Crystal record: VFe2 (I4/mmm)

VFe2 was modelled from VCr2 (I4/mmm) by replacing Cr by Mn, then replacing Mn by Fe.

How was it computed?
r2SCAN: meta-GGA DFT (VASP), gave the structure
SevenNet-0: machine-learned potential, relaxed for itself
LDA: plane-wave DFT (VASP), relaxed for itself

Computing times, on virtual CPUs of a shared Intel Xeon server
Method | k-points | One run
r2SCAN (VASP) | 13×13×13 | not given
r2SCAN (GPAW) | 13×13×13 | 7.7 min on 6 CPUs
LDA (VASP) | 13×13×13 | not given
TPSS (VASP) | 13×13×13 | not given
OFR2 (VASP) | 13×13×13 | not given
RPA@PBEsol (VASP) | n/a | not given
SevenNet-0 | n/a | under 1 s on 1 CPU
One run is the wall time to compute the 3-atom cell from scratch, at fixed geometry with those k-points, plus any analysis of its bands, orbitals and charges, which differs between methods. The RPA's time for a cell covers about twenty starts of its program, on the primitive cell and several k-meshes, which count as one run.

r2SCAN tends to overstate a metal's moments. The Fermi velocity is from interpolated bands, which at times puts it 10 to 20% too low. The density of states is a broadened average over interpolated bands, and can be 20% or more from the value at the Fermi level itself. Bulk VFe2 was computed with parallel spins. At its relaxed geometry under PBEsol, the lower of two antiparallel starts ends about 215 meV per magnetic atom higher, and no other order was tried. That test may not hold for r2SCAN, which finds much larger moments.

Where are the atoms?
Tetragonal, I4/mmm (No. 139), with a = 2.940 Å, c = 8.515 Å
V 2a (0, 0, 0)
Fe 4e (0, 0, 0.333)

What is known of its stability?
At 0 K, SevenNet-0 finds no imaginary vibration in a supercell of 24 atoms. The RPA's numerical error is about 5 meV per atom in a crystal with a clear gap and 15 in one without (40 in a magnetic metal), or at times three times that, so it doesn't resolve smaller differences. Its formation energies count from magnetic elements whose own energies can be 0.1 to 0.2 eV per atom off. In RPA@PBEsol (VASP), at the r2SCAN geometry and so with some strain energy, this crystal's formation energy from the elements is −0.145 eV/atom.

What does the calculation predict?
Property | Method and value
Formation energy (eV/atom) | SevenNet-0 gives −0.188
Spin moment per atom (μB) | LDA gives 0.99
Volume per atom (Å³) | SevenNet-0 gives 11.41, LDA gives 10.96
Bulk modulus (GPa) | SevenNet-0 gives 209
Density of states at E_F (states/eV per atom) | LDA gives 0.84
Mean Fermi velocity (10⁵ m/s) | LDA gives 3.0